Relaxed structures: Pt5S2Se8

In Pt5S2Se8, one Se atom in 32 (site 2 of 4) was replaced by Cl or Bi. All runs used one cell of 60 atoms, in which the atoms and the lattice relaxed.

Pt5S2Se8 (P-3m1), relaxed in r2SCAN+D3(BJ)-ATM (doubtful: it relaxed to a cell whose proportions differ from the given one's by over 8%):
{"group": "P-3m1", "cell": {"a": 3.686, "c": 26.873}, "sites": [["Pt", "1b", 0, 0, 0.5], ["Pt", "2c", 0, 0, 0.1022], ["Pt", "2c", 0, 0, 0.3086], ["S", "2d", "1/3", "2/3", 0.5431], ["Se", "2d", "1/3", "2/3", 0.1514], ["Se", "2d", "1/3", "2/3", 0.3577], ["Se", "2d", "1/3", "2/3", 0.7406], ["Se", "2d", "1/3", "2/3", 0.947]]}

Cl substituting for Se (site 2 of 4) in Pt5S2Se8 (P-3m1), 1 in 32, relaxed in PBE+D3(BJ):
{"group": "P3m1", "cell": {"a": 7.463, "c": 23.969}, "sites": [["Cl", "1a", 0, 0, 0.7468], ["Pt", "1b", "1/3", "2/3", 0.1031], ["Pt", "1b", "1/3", "2/3", 0.3066], ["Pt", "1b", "1/3", "2/3", 0.4996], ["Pt", "1b", "1/3", "2/3", 0.6922], ["Pt", "1b", "1/3", "2/3", 0.8998], ["Pt", "3d", 0.3332, 0.1666, 0.499], ["Pt", "3d", 0.3334, 0.1667, 0.1031], ["Pt", "3d", 0.3335, 0.1667, 0.3066], ["Pt", "3d", 0.3336, 0.1668, 0.8991], ["Pt", "3d", 0.3381, 0.1691, 0.6909], ["S", "1a", 0, 0, 0.5465], ["S", "1c", "2/3", "1/3", 0.4515], ["S", "3d", 0.167, 0.3341, 0.4519], ["S", "3d", 0.5011, 0.0023, 0.5468], ["Se", "1a", 0, 0, 0.1575], ["Se", "1a", 0, 0, 0.361], ["Se", "1a", 0, 0, 0.9532], ["Se", "1c", "2/3", "1/3", 0.0489], ["Se", "1c", "2/3", "1/3", 0.2524], ["Se", "1c", "2/3", "1/3", 0.6386], ["Se", "1c", "2/3", "1/3", 0.8448], ["Se", "3d", 0.1667, 0.3333, 0.0489], ["Se", "3d", 0.1667, 0.3333, 0.2525], ["Se", "3d", 0.167, 0.334, 0.6373], ["Se", "3d", 0.1679, 0.3357, 0.8449], ["Se", "3d", 0.5, 0, 0.1574], ["Se", "3d", 0.5001, 0.0001, 0.3609], ["Se", "3d", 0.5002, 0.0005, 0.9536], ["Se", "3d", 0.5004, 0.0008, 0.7464]]}

Cl substituting for Se (site 2 of 4) in Pt5S2Se8 (P-3m1), 1 in 32, relaxed in r2SCAN+D3(BJ)-ATM (doubtful: it relaxed to a cell whose proportions differ from the given one's by over 8%):
{"group": "P3m1", "cell": {"a": 7.37, "c": 26.847}, "sites": [["Cl", "1a", 0, 0, 0.7395], ["Pt", "1b", "1/3", "2/3", 0.1034], ["Pt", "1b", "1/3", "2/3", 0.3093], ["Pt", "1b", "1/3", "2/3", 0.501], ["Pt", "1b", "1/3", "2/3", 0.6898], ["Pt", "1b", "1/3", "2/3", 0.8979], ["Pt", "3d", 0.3332, 0.1666, 0.5001], ["Pt", "3d", 0.3333, 0.1667, 0.1033], ["Pt", "3d", 0.3334, 0.1667, 0.3093], ["Pt", "3d", 0.3335, 0.1667, 0.8976], ["Pt", "3d", 0.3413, 0.1707, 0.6884], ["S", "1a", 0, 0, 0.5431], ["S", "1c", "2/3", "1/3", 0.457], ["S", "3d", 0.1676, 0.3352, 0.4572], ["S", "3d", 0.5012, 0.0024, 0.5437], ["Se", "1a", 0, 0, 0.1526], ["Se", "1a", 0, 0, 0.3585], ["Se", "1a", 0, 0, 0.9468], ["Se", "1c", "2/3", "1/3", 0.0541], ["Se", "1c", "2/3", "1/3", 0.26], ["Se", "1c", "2/3", "1/3", 0.6406], ["Se", "1c", "2/3", "1/3", 0.8484], ["Se", "3d", 0, 0.5, 0.3584], ["Se", "3d", 0.1666, 0.3333, 0.26], ["Se", "3d", 0.1667, 0.3334, 0.0541], ["Se", "3d", 0.1671, 0.3342, 0.8483], ["Se", "3d", 0.1674, 0.3347, 0.6401], ["Se", "3d", 0.5, 0.0001, 0.1526], ["Se", "3d", 0.5002, 0.0004, 0.947], ["Se", "3d", 0.5005, 0.001, 0.7391]]}

Bi substituting for Se (site 2 of 4) in Pt5S2Se8 (P-3m1), 1 in 32, relaxed in PBE+D3(BJ):
{"group": "P3m1", "cell": {"a": 7.48, "c": 24.063}, "sites": [["Bi", "1a", 0, 0, 0.7554], ["Pt", "1b", "1/3", "2/3", 0.1038], ["Pt", "1b", "1/3", "2/3", 0.3063], ["Pt", "1b", "1/3", "2/3", 0.4979], ["Pt", "1b", "1/3", "2/3", 0.6911], ["Pt", "1b", "1/3", "2/3", 0.9016], ["Pt", "3d", 0.333, 0.1665, 0.4979], ["Pt", "3d", 0.3331, 0.1665, 0.1039], ["Pt", "3d", 0.3335, 0.1667, 0.3063], ["Pt", "3d", 0.3339, 0.1669, 0.901], ["Pt", "3d", 0.3419, 0.171, 0.6894], ["S", "1a", 0, 0, 0.545], ["S", "1c", "2/3", "1/3", 0.451], ["S", "3d", 0.1665, 0.3331, 0.4512], ["S", "3d", 0.5008, 0.0016, 0.5453], ["Se", "1a", 0, 0, 0.1578], ["Se", "1a", 0, 0, 0.3601], ["Se", "1a", 0, 0, 0.9552], ["Se", "1c", "2/3", "1/3", 0.05], ["Se", "1c", "2/3", "1/3", 0.2526], ["Se", "1c", "2/3", "1/3", 0.6266], ["Se", "1c", "2/3", "1/3", 0.8464], ["Se", "3d", 0.0001, 0.5, 0.3601], ["Se", "3d", 0.1656, 0.3311, 0.6381], ["Se", "3d", 0.1666, 0.3332, 0.2526], ["Se", "3d", 0.1666, 0.3332, 0.05], ["Se", "3d", 0.1668, 0.3336, 0.8472], ["Se", "3d", 0.5, 0.0001, 0.1577], ["Se", "3d", 0.5006, 0.0012, 0.955], ["Se", "3d", 0.5017, 0.0034, 0.7439]]}

Bi substituting for Se (site 2 of 4) in Pt5S2Se8 (P-3m1), 1 in 32, relaxed in r2SCAN+D3(BJ)-ATM (doubtful: it relaxed to a cell whose proportions differ from the given one's by over 8%):
{"group": "P3m1", "cell": {"a": 7.407, "c": 26.335}, "sites": [["Bi", "1a", 0, 0, 0.75], ["Pt", "1b", "1/3", "2/3", 0.1027], ["Pt", "1b", "1/3", "2/3", 0.3098], ["Pt", "1b", "1/3", "2/3", 0.5016], ["Pt", "1b", "1/3", "2/3", 0.6891], ["Pt", "1b", "1/3", "2/3", 0.8969], ["Pt", "3d", 0.3331, 0.1666, 0.5018], ["Pt", "3d", 0.3333, 0.1666, 0.1027], ["Pt", "3d", 0.3334, 0.1667, 0.3098], ["Pt", "3d", 0.3335, 0.1668, 0.8966], ["Pt", "3d", 0.3407, 0.1704, 0.688], ["S", "1a", 0, 0, 0.5453], ["S", "1c", "2/3", "1/3", 0.4582], ["S", "3d", 0.1663, 0.3327, 0.4582], ["S", "3d", 0.5006, 0.0011, 0.5457], ["Se", "1a", 0, 0, 0.1526], ["Se", "1a", 0, 0, 0.3595], ["Se", "1a", 0, 0, 0.9466], ["Se", "1c", "2/3", "1/3", 0.0529], ["Se", "1c", "2/3", "1/3", 0.2598], ["Se", "1c", "2/3", "1/3", 0.629], ["Se", "1c", "2/3", "1/3", 0.8465], ["Se", "3d", 0, 0.5, 0.3595], ["Se", "3d", 0.1651, 0.3301, 0.6409], ["Se", "3d", 0.1666, 0.3332, 0.8468], ["Se", "3d", 0.1666, 0.3332, 0.2599], ["Se", "3d", 0.1667, 0.3334, 0.0529], ["Se", "3d", 0.5001, 0.0001, 0.1526], ["Se", "3d", 0.5006, 0.0011, 0.9466], ["Se", "3d", 0.5016, 0.0033, 0.7379]]}
